Relaxed structures: Cs2PtF6

Films of Cs2PtF6 with (11-20) faces were cut to different thicknesses. Each has the bulk's composition, and bare surfaces. The in-plane lattice was held at the bulk's, and all atoms relaxed.

Cs2PtF6 (P-3m1), relaxed in HSE06 (VASP):
{"group": "P-3m1", "cell": {"a": 6.288, "c": 5.132}, "sites": [["Cs", "2d", "1/3", "2/3", 0.2943], ["F", "6i", 0.1491, 0.2983, 0.7912], ["Pt", "1a", 0, 0, 0]]}

Cs2PtF6 (P-3m1), relaxed in LDA (SIESTA):
{"group": "P-3m1", "cell": {"a": 6.039, "c": 4.764}, "sites": [["Cs", "2d", "1/3", "2/3", 0.2895], ["F", "6i", 0.1555, 0.311, 0.7787], ["Pt", "1a", 0, 0, 0]]}

The (11-20) surface of Cs2PtF6 (P-3m1), 6.2 Å film, relaxed in HSE06 (VASP):
18
Lattice="10.8915 0 0 0 5.1332 0 0 0 18.9133" pbc="T T F"
F 4.715 1.115 6.874
F 6.176 4.018 6.874
Cs 2.096 1.653 7.803
Cs 8.796 3.48 7.803
Pt 5.446 0 8.258
F 7.141 0.961 8.261
F 3.75 4.173 8.261
F 10.145 1.117 9.215
F 0.747 4.016 9.215
F 4.699 1.117 9.698
F 6.193 4.016 9.698
Pt 0 0 10.655
F 1.696 0.961 10.653
F 9.196 4.173 10.653
Cs 7.541 1.653 11.111
Cs 3.35 3.48 11.111
F 10.161 1.115 12.04
F 0.73 4.018 12.04

The (11-20) surface of Cs2PtF6 (P-3m1), 6.2 Å film, relaxed in PBEsol (Quantum ESPRESSO):
18
Lattice="10.6992 0 0 0 5.0182 0 0 0 18.9133" pbc="T T F"
F 4.614 1.109 6.852
F 6.085 3.909 6.852
Cs 2.045 1.575 7.854
Cs 8.655 3.443 7.854
Pt 5.35 0 8.244
F 7.05 0.963 8.242
F 3.649 4.055 8.242
F 9.939 1.109 9.22
F 0.76 3.909 9.22
F 4.589 1.109 9.693
F 6.11 3.909 9.693
Pt 0 0 10.669
F 1.7 0.963 10.671
F 8.999 4.055 10.671
Cs 7.394 1.575 11.06
Cs 3.305 3.443 11.06
F 9.964 1.109 12.062
F 0.735 3.909 12.062

The (11-20) surface of Cs2PtF6 (P-3m1), 6.2 Å film, relaxed in r2SCAN (VASP):
18
Lattice="10.7902 0 0 0 4.9813 0 0 0 18.9133" pbc="T T F"
F 4.652 1.112 6.816
F 6.138 3.87 6.816
Cs 2.029 1.552 7.82
Cs 8.762 3.43 7.82
Pt 5.395 0 8.211
F 7.097 0.978 8.213
F 3.694 4.004 8.213
F 10.016 1.108 9.247
F 0.775 3.874 9.247
F 4.62 1.108 9.667
F 6.17 3.874 9.667
Pt 0 0 10.703
F 1.701 0.978 10.7
F 9.089 4.004 10.7
Cs 7.424 1.552 11.093
Cs 3.367 3.43 11.093
F 10.048 1.112 12.098
F 0.743 3.87 12.098

The (11-20) surface of Cs2PtF6 (P-3m1), 6.2 Å film, relaxed in LDA (SIESTA):
18
Lattice="10.4595 0 0 0 4.765 0 0 0 18.9133" pbc="T T F"
F 4.491 1.094 6.855
F 5.969 3.671 6.855
Cs 1.943 1.437 7.878
Cs 8.517 3.328 7.878
Pt 5.23 0 8.235
F 6.909 0.972 8.235
F 3.55 3.793 8.235
F 9.678 1.08 9.235
F 0.781 3.685 9.235
F 4.449 1.08 9.678
F 6.011 3.685 9.678
Pt 0 0 10.679
F 1.679 0.972 10.679
F 8.78 3.793 10.679
Cs 7.173 1.437 11.036
Cs 3.287 3.328 11.036
F 9.72 1.094 12.058
F 0.739 3.671 12.058

The (11-20) surface of Cs2PtF6 (P-3m1), 9.3 Å film, relaxed in HSE06 (VASP):
27
Lattice="10.8915 0 0 0 5.1332 0 0 0 22.0061" pbc="T T F"
F 4.646 1.107 6.566
F 6.246 4.027 6.566
Pt 5.446 0 7.915
F 7.131 0.983 7.945
Cs 2.124 1.66 7.915
Cs 8.768 3.474 7.915
F 3.76 4.15 7.945
F 4.65 1.114 9.333
F 6.242 4.019 9.333
F 10.098 1.055 9.569
F 0.793 4.078 9.569
Pt 0 0 11.003
F 1.62 1.079 11.003
Cs 7.206 1.43 11.003
Cs 3.685 3.703 11.003
F 9.272 4.054 11.003
F 10.098 1.055 12.437
F 0.793 4.078 12.437
F 4.65 1.114 12.673
F 6.242 4.019 12.673
Pt 5.446 0 14.091
F 7.131 0.983 14.062
Cs 2.124 1.66 14.091
Cs 8.768 3.474 14.091
F 3.76 4.15 14.062
F 4.646 1.107 15.44
F 6.246 4.027 15.44

The (11-20) surface of Cs2PtF6 (P-3m1), 9.3 Å film, relaxed in PBEsol (Quantum ESPRESSO):
27
Lattice="10.6992 0 0 0 5.0182 0 0 0 22.0061" pbc="T T F"
F 4.545 1.105 6.621
F 6.154 3.914 6.621
Pt 5.35 0 7.976
F 7.044 0.977 7.999
Cs 2.07 1.596 7.984
Cs 8.63 3.422 7.984
F 3.655 4.041 7.999
F 4.545 1.113 9.399
F 6.154 3.905 9.399
F 9.903 1.048 9.557
F 0.796 3.97 9.557
Pt 0 0 11.003
F 1.627 1.08 11.003
Cs 7.082 1.395 11.003
Cs 3.618 3.623 11.003
F 9.073 3.939 11.003
F 9.903 1.048 12.449
F 0.796 3.97 12.449
F 4.545 1.113 12.607
F 6.154 3.905 12.607
Pt 5.35 0 14.03
F 7.044 0.977 14.007
Cs 2.07 1.596 14.023
Cs 8.63 3.422 14.023
F 3.655 4.041 14.007
F 4.545 1.105 15.385
F 6.154 3.914 15.385

The (11-20) surface of Cs2PtF6 (P-3m1), 9.3 Å film, relaxed in r2SCAN (VASP):
27
Lattice="10.7902 0 0 0 4.9813 0 0 0 22.0061" pbc="T T F"
F 4.585 1.108 6.575
F 6.205 3.874 6.575
Pt 5.395 0 7.934
Cs 2.049 1.568 7.933
Cs 8.741 3.413 7.933
F 7.093 0.989 7.96
F 3.698 3.992 7.96
F 4.581 1.113 9.365
F 6.21 3.868 9.365
F 9.989 1.052 9.552
F 0.801 3.929 9.552
Pt 0 0 11.003
F 1.629 1.09 11.003
Cs 7.141 1.409 11.003
Cs 3.65 3.572 11.003
F 9.162 3.891 11.003
F 9.989 1.052 12.455
F 0.801 3.929 12.455
F 4.581 1.113 12.642
F 6.21 3.868 12.642
F 7.093 0.989 14.046
F 3.698 3.992 14.046
Pt 5.395 0 14.072
Cs 2.049 1.568 14.073
Cs 8.741 3.413 14.073
F 4.585 1.108 15.431
F 6.205 3.874 15.431

The (11-20) surface of Cs2PtF6 (P-3m1), 9.3 Å film, relaxed in LDA (SIESTA):
27
Lattice="10.4595 0 0 0 4.765 0 0 0 22.0061" pbc="T T F"
F 4.424 1.098 6.706
F 6.035 3.667 6.706
Pt 5.23 0 8.044
Cs 1.958 1.468 8.045
Cs 8.502 3.298 8.045
F 6.913 0.97 8.065
F 3.546 3.795 8.065
F 4.415 1.097 9.456
F 6.044 3.668 9.456
F 9.66 1.023 9.559
F 0.8 3.742 9.559
Pt 0 0 11.003
F 1.603 1.089 11.003
Cs 6.93 1.325 11.003
Cs 3.53 3.44 11.003
F 8.856 3.676 11.003
F 9.66 1.023 12.447
F 0.8 3.742 12.447
F 4.415 1.097 12.551
F 6.044 3.668 12.551
F 6.913 0.97 13.941
F 3.546 3.795 13.941
Pt 5.23 0 13.962
Cs 1.958 1.468 13.961
Cs 8.502 3.298 13.961
F 4.424 1.098 15.3
F 6.035 3.667 15.3

The (11-20) surface of Cs2PtF6 (P-3m1), 12.4 Å film, relaxed in HSE06 (VASP):
36
Lattice="10.8915 0 0 0 5.1332 0 0 0 25.0989" pbc="T T F"
F 4.676 1.109 6.643
F 6.215 4.024 6.643
Cs 2.136 1.688 7.838
Cs 8.755 3.445 7.838
Pt 5.446 0 8.008
F 7.134 0.974 8.033
F 3.758 4.159 8.033
F 10.102 1.07 9.35
F 0.789 4.063 9.35
F 4.663 1.116 9.432
F 6.228 4.017 9.432
Pt 0 0 10.771
F 1.63 1.062 10.789
F 9.261 4.071 10.789
Cs 7.214 1.463 11.089
Cs 3.678 3.67 11.089
F 10.096 1.072 12.188
F 0.796 4.061 12.188
F 4.65 1.072 12.911
F 6.242 4.061 12.911
Cs 1.768 1.463 14.01
Cs 9.124 3.67 14.01
Pt 5.446 0 14.328
F 7.076 1.062 14.31
F 3.816 4.071 14.31
F 4.657 1.07 15.749
F 10.109 1.116 15.667
F 0.783 4.017 15.667
F 6.235 4.063 15.749
Pt 0 0 17.091
F 1.688 0.974 17.066
F 9.204 4.159 17.066
Cs 7.582 1.688 17.261
Cs 3.31 3.445 17.261
F 10.122 1.109 18.456
F 0.77 4.024 18.456

The (11-20) surface of Cs2PtF6 (P-3m1), 12.4 Å film, relaxed in PBEsol (Quantum ESPRESSO):
36
Lattice="10.6992 0 0 0 5.0182 0 0 0 25.0989" pbc="T T F"
F 4.575 1.105 6.708
F 6.125 3.913 6.708
Cs 2.081 1.613 7.938
Cs 8.618 3.406 7.938
Pt 5.35 0 8.08
F 7.045 0.972 8.103
F 3.654 4.046 8.103
F 9.905 1.064 9.393
F 0.794 3.954 9.393
F 4.555 1.114 9.509
F 6.144 3.904 9.509
Pt 0 0 10.825
F 1.641 1.057 10.843
F 9.058 3.961 10.843
Cs 7.09 1.425 11.104
Cs 3.609 3.593 11.104
F 9.901 1.069 12.25
F 0.798 3.95 12.25
F 4.551 1.069 12.849
F 6.148 3.95 12.849
Cs 1.741 1.425 13.995
Cs 8.959 3.593 13.995
Pt 5.35 0 14.274
F 6.99 1.057 14.256
F 3.709 3.961 14.256
F 9.905 1.114 15.59
F 0.794 3.904 15.59
F 4.555 1.064 15.706
F 6.144 3.954 15.706
Pt 0 0 17.019
F 1.695 0.972 16.996
F 9.004 4.046 16.996
Cs 7.431 1.613 17.161
Cs 3.268 3.406 17.161
F 9.924 1.105 18.391
F 0.775 3.913 18.391

The (11-20) surface of Cs2PtF6 (P-3m1), 12.4 Å film, relaxed in r2SCAN (VASP):
36
Lattice="10.7902 0 0 0 4.9813 0 0 0 25.0989" pbc="T T F"
F 4.613 1.108 6.638
F 6.177 3.873 6.638
Cs 2.06 1.58 7.867
Cs 8.731 3.402 7.867
Pt 5.395 0 8.013
F 7.093 0.985 8.037
F 3.697 3.996 8.037
F 4.589 1.113 9.449
F 9.987 1.066 9.38
F 0.803 3.916 9.38
F 6.201 3.868 9.449
Pt 0 0 10.818
F 1.642 1.07 10.834
F 9.148 3.911 10.834
Cs 7.155 1.434 11.078
Cs 3.635 3.548 11.078
F 9.987 1.072 12.248
F 0.803 3.909 12.248
F 4.592 1.072 12.851
F 6.198 3.909 12.851
Cs 1.76 1.434 14.021
Cs 9.03 3.548 14.021
Pt 5.395 0 14.28
F 7.038 1.07 14.265
F 3.753 3.911 14.265
F 4.592 1.066 15.719
F 9.984 1.113 15.65
F 0.806 3.868 15.65
F 6.199 3.916 15.719
Pt 0 0 17.086
F 1.698 0.985 17.062
F 9.093 3.996 17.062
Cs 7.455 1.58 17.232
Cs 3.335 3.402 17.232
F 10.008 1.108 18.461
F 0.782 3.873 18.461

The (11-20) surface of Cs2PtF6 (P-3m1), 12.4 Å film, relaxed in LDA (SIESTA):
36
Lattice="10.4595 0 0 0 4.765 0 0 0 25.0989" pbc="T T F"
F 4.452 1.095 6.813
F 6.008 3.67 6.813
Cs 1.97 1.467 8.031
Cs 8.49 3.298 8.031
Pt 5.23 0 8.169
F 6.91 0.972 8.191
F 3.55 3.794 8.191
F 9.661 1.043 9.46
F 0.799 3.722 9.46
F 4.421 1.092 9.587
F 6.039 3.673 9.587
Pt 0 0 10.888
F 1.626 1.055 10.905
F 8.834 3.71 10.905
Cs 6.942 1.351 11.129
Cs 3.517 3.414 11.129
F 9.664 1.053 12.306
F 0.795 3.712 12.306
F 4.435 1.053 12.793
F 6.025 3.712 12.793
Cs 1.712 1.351 13.97
Cs 8.747 3.414 13.97
Pt 5.23 0 14.211
F 6.855 1.055 14.194
F 3.604 3.71 14.194
F 9.65 1.092 15.512
F 0.809 3.673 15.512
F 4.431 1.043 15.639
F 6.028 3.722 15.639
Pt 0 0 16.93
F 1.68 0.972 16.908
F 8.78 3.794 16.908
Cs 7.2 1.467 17.068
Cs 3.26 3.298 17.068
F 9.681 1.095 18.286
F 0.778 3.67 18.286
